Relaxed structures: Zr2CN

One point defect at a time was put into Zr2CN: N-on-C antisite; N vacancy; Zr vacancy (next to 4 C and 2 N). The perfect cell has 32 atoms. Its lattice was held, and the atoms relaxed.

Zr2CN (P4/mmm), relaxed in r2SCAN:
{"group": "P4/mmm", "cell": {"a": 3.288, "c": 4.645}, "sites": [["C", "1a", 0, 0, 0], ["N", "1d", 0.5, 0.5, 0.5], ["Zr", "1b", 0, 0, 0.5], ["Zr", "1c", 0.5, 0.5, 0]]}

A neutral N-on-C antisite in Zr2CN (P4/mmm), 32-atom cell, relaxed in r2SCAN:
{"group": "I4/mmm", "cell": {"a": 9.299, "c": 9.291}, "sites": [["C", "2b", 0, 0, 0.5], ["C", "4c", 0, 0.5, 0], ["C", "8h", 0.2489, 0.2489, 0], ["N", "2a", 0, 0, 0], ["N", "16n", 0, 0.2487, 0.249], ["Zr", "4d", 0, 0.5, 0.25], ["Zr", "4e", 0, 0, 0.253], ["Zr", "8f", 0.25, 0.25, 0.25], ["Zr", "8i", 0, 0.2517, 0], ["Zr", "8j", 0, 0.2501, 0.5]]}

A neutral N-on-C antisite in Zr2CN (P4/mmm), 32-atom cell, relaxed in PBEsol:
{"group": "I4/mmm", "cell": {"a": 9.224, "c": 9.219}, "sites": [["C", "2b", 0, 0, 0.5], ["C", "4c", 0, 0.5, 0], ["C", "8h", 0.2491, 0.2491, 0], ["N", "2a", 0, 0, 0], ["N", "16n", 0, 0.2489, 0.2492], ["Zr", "4d", 0, 0.5, 0.25], ["Zr", "4e", 0, 0, 0.2522], ["Zr", "8f", 0.25, 0.25, 0.25], ["Zr", "8i", 0, 0.2511, 0], ["Zr", "8j", 0, 0.2501, 0.5]]}

A neutral N vacancy in Zr2CN (P4/mmm), 32-atom cell, relaxed in r2SCAN:
{"group": "I4/mmm", "cell": {"a": 9.299, "c": 9.291}, "sites": [["C", "16n", 0, 0.2492, 0.2488], ["N", "2b", 0, 0, 0.5], ["N", "4c", 0, 0.5, 0], ["N", "8h", 0.2498, 0.2498, 0.5], ["Zr", "4d", 0, 0.5, 0.25], ["Zr", "4e", 0, 0, 0.2604], ["Zr", "8f", 0.25, 0.25, 0.25], ["Zr", "8i", 0, 0.2595, 0], ["Zr", "8j", 0, 0.2517, 0.5]]}

A neutral N vacancy in Zr2CN (P4/mmm), 32-atom cell, relaxed in PBEsol:
{"group": "I4/mmm", "cell": {"a": 9.224, "c": 9.219}, "sites": [["C", "16n", 0, 0.2491, 0.2486], ["N", "2b", 0, 0, 0.5], ["N", "4c", 0, 0.5, 0], ["N", "8h", 0.2498, 0.2498, 0], ["Zr", "4d", 0, 0.5, 0.25], ["Zr", "4e", 0, 0, 0.2605], ["Zr", "8f", 0.25, 0.25, 0.25], ["Zr", "8i", 0, 0.2597, 0], ["Zr", "8j", 0, 0.2515, 0.5]]}

A neutral Zr vacancy (next to 4 C and 2 N) in Zr2CN (P4/mmm), 32-atom cell, relaxed in r2SCAN:
{"group": "I4/mmm", "cell": {"a": 9.299, "c": 9.291}, "sites": [["C", "8i", 0, 0.2594, 0], ["C", "8j", 0, 0.2496, 0.5], ["N", "4d", 0, 0.5, 0.25], ["N", "4e", 0, 0, 0.2625], ["N", "8f", 0.25, 0.25, 0.25], ["Zr", "2b", 0, 0, 0.5], ["Zr", "4c", 0, 0.5, 0], ["Zr", "8h", 0.2477, 0.2477, 0], ["Zr", "16n", 0, 0.2457, 0.2456]]}

A neutral Zr vacancy (next to 4 C and 2 N) in Zr2CN (P4/mmm), 32-atom cell, relaxed in PBEsol:
{"group": "I4/mmm", "cell": {"a": 9.224, "c": 9.219}, "sites": [["C", "8i", 0, 0.2584, 0], ["C", "8j", 0, 0.2498, 0.5], ["N", "4d", 0, 0.5, 0.25], ["N", "4e", 0, 0, 0.2617], ["N", "8f", 0.25, 0.25, 0.25], ["Zr", "2b", 0, 0, 0.5], ["Zr", "4c", 0, 0.5, 0], ["Zr", "8h", 0.2478, 0.2478, 0], ["Zr", "16n", 0, 0.2462, 0.2464]]}
